Relaxed structures: NbCo2Ni

The amount of Zr in NbCo2Ni was varied, by putting it in place of one Nb atom in cells of 32 and 16 atoms. In each cell the atoms and the lattice relaxed.

Zr substituting for Nb in NbCo2Ni (P4/mmm), 12.5% Zr, spin-polarized, relaxed in PBEsol (Quantum ESPRESSO):
{"group": "I4/mmm", "cell": {"a": 7.298, "c": 14.096}, "sites": [["Co", "16n", 0, 0.249, 0.3747], ["Co", "16n", 0, 0.2543, 0.1268], ["Nb", "2b", 0, 0, 0.5], ["Nb", "4c", 0, 0.5, 0], ["Nb", "4d", 0, 0.5, 0.25], ["Nb", "4e", 0, 0, 0.2491], ["Ni", "8f", 0.25, 0.25, 0.25], ["Ni", "8h", 0.2472, 0.2472, 0.5], ["Zr", "2a", 0, 0, 0]]}

Zr substituting for Nb in NbCo2Ni (P4/mmm), 25% Zr, spin-polarized, relaxed in PBEsol (Quantum ESPRESSO):
{"group": "I4/mmm", "cell": {"a": 7.307, "c": 7.091}, "sites": [["Co", "16n", 0, 0.2534, 0.2537], ["Nb", "2b", 0, 0, 0.5], ["Nb", "4c", 0, 0.5, 0], ["Ni", "8h", 0.248, 0.248, 0.5], ["Zr", "2a", 0, 0, 0]]}
